Orthorhombic Na3VS2Se2 from first principles

Na3VS2Se2 was built from Li3VS2Se2 (Cmm2) by replacing Li by Na.

How was it computed?
We optimised the atoms and lattice with plane-wave r2SCAN in our DFT code, keeping the symmetry. We then ran the hybrid HSE06 (VASP) on the result. For comparison we relaxed it with PBEsol (our DFT code).

Computing times, on virtual CPUs of a shared AMD EPYC server
Method | k-points | One run
r2SCAN (our DFT code) | 4×4×4 | 70 s on 1 CPU
PBEsol (our DFT code) | 4×4×4 | 38 s on 1 CPU
r2SCAN+D3(BJ)-ATM (our DFT code) | 4×4×4 | 40 s on 1 CPU
DD-RSH-CAM (VASP) | 2×2×2 | not given
HSE06 (VASP) | 3×3×3 | not given
One run is the wall time to compute the 8-atom cell from scratch, at fixed geometry with those k-points, plus any analysis of its bands, orbitals and charges, which differs between methods. One run of DD-RSH-CAM (VASP) leaves out the run for its permittivity. Semilocal runs correct the energies, forces and stresses of HSE06 (VASP) for a coarse k-mesh, and a single run's time leaves them out.

The formation energy's elemental references include the S8 molecule. The HSE06 k-mesh is coarse, which can put its gap about 0.05 eV off.

Where are the atoms?
data_Na3VS2Se2
_symmetry_space_group_name_H-M 'Cmm2'
_symmetry_Int_Tables_number 35
_cell_length_a 9.493
_cell_length_b 10.08
_cell_length_c 6.926
_cell_angle_alpha 90
_cell_angle_beta 90
_cell_angle_gamma 90
loop_
_atom_site_label
_atom_site_fract_x
_atom_site_fract_y
_atom_site_fract_z
Na1 0 0 0.004
Na2 0.25 0.25 0.5157
S1 0 0.1741 0.6922
V1 0 0 0.5123
Se1 0.1978 0 0.3218

What does the calculation predict?
Property | r2SCAN | HSE06 | PBEsol
Band gap (eV) | 1.97 | 2.76 | 1.70
Formation energy (eV/atom) | −1.121 | n/a | −0.903
Volume per atom (Å³) | 41.42 | n/a | 41.10
Mean static permittivity | 3.3 | n/a | 3.4
Bulk modulus (GPa) | n/a | n/a | 9
Harmonic-mean electron mass (m_e) | 3.032 | 2.812 | 2.837

In r2SCAN the gap is indirect; the valence edge is mainly Se p; the conduction edge is mainly V d. The hybrid DD-RSH-CAM in the program VASP disagrees on the band gap, giving 5.20 eV.

What is known of its stability?
At 0 K, r2SCAN finds no imaginary vibration at the zone centre, though PBEsol in the program VASP finds a vibration that is very soft or unstable.